Trigonal Be2Zn5Se2Te5 from first principles

Be2Zn5Se2Te5 was derived from Mg2Cd5Se2Te5 (R3m; itself made from CdTe by substitution) by replacing Cd by Zn, then replacing Mg by Be.

r2SCAN: meta-GGA DFT (VASP), gave the structure
HSE06: hybrid DFT (VASP), at the r2SCAN geometry
PBEsol: plane-wave DFT (VASP), relaxed for itself

Computing times, on virtual CPUs of a shared Intel Xeon server
Method | k-points | One run
r2SCAN (VASP) | 6×6×6 | 3.3 min on 16 CPUs
PBEsol (VASP) | 6×6×6 | 2.2 min on 6 CPUs
TASK (VASP) | 6×6×6 | 3.9 min on 8 CPUs
HSE06 (VASP) | 4×4×4 | 30 min on 16 CPUs
One run is the wall time to compute the 14-atom cell from scratch, at fixed geometry with those k-points, plus any analysis of its bands, orbitals and charges, which differs between methods. Semilocal runs correct the energies, forces and stresses of HSE06 (VASP) for a coarse k-mesh, and a single run's time leaves them out.

Spin-orbit coupling is left out of the properties listed below, though the crystal holds Te. The HSE06 k-mesh is coarse, which can put its gap about 0.1 eV off.

data_Be2Zn5Se2Te5
_symmetry_space_group_name_H-M 'R3m'
_symmetry_Int_Tables_number 160
_cell_length_a 4.151
_cell_length_b 4.151
_cell_length_c 71.123
_cell_angle_alpha 90
_cell_angle_beta 90
_cell_angle_gamma 120
loop_
_atom_site_label
_atom_site_fract_x
_atom_site_fract_y
_atom_site_fract_z
Be1 0 0 0.0049
Be2 0 0 0.4232
Se1 0 0 0.392
Se2 0 0 0.68
Zn1 0 0 0.2902
Zn2 0 0 0.5728
Zn3 0 0 0.8553
Zn4 0 0 0.1378
Zn5 0 0 0.7146
Te1 0 0 0.9707
Te2 0 0 0.2533
Te3 0 0 0.5359
Te4 0 0 0.8184
Te5 0 0 0.1009

Property | Method and value
Band gap (eV) | r2SCAN gives 1.48, HSE06 gives 1.96, PBEsol gives 0.97
Formation energy (eV/atom) | r2SCAN gives −0.577, PBEsol gives −0.422
Volume per atom (Å³) | r2SCAN gives 25.27, PBEsol gives 24.75
Harmonic-mean electron mass (m_e) | r2SCAN gives 0.182, PBEsol gives 0.139
Harmonic-mean hole mass (m_e) | r2SCAN gives 0.32, PBEsol gives 0.27

In r2SCAN the gap is direct; the valence edge is mainly Te p; the conduction edge is mainly Zn s and Se s.

At 0 K, the machine-learned potential PET-OMat-S finds no imaginary vibration in a supercell of 56 atoms.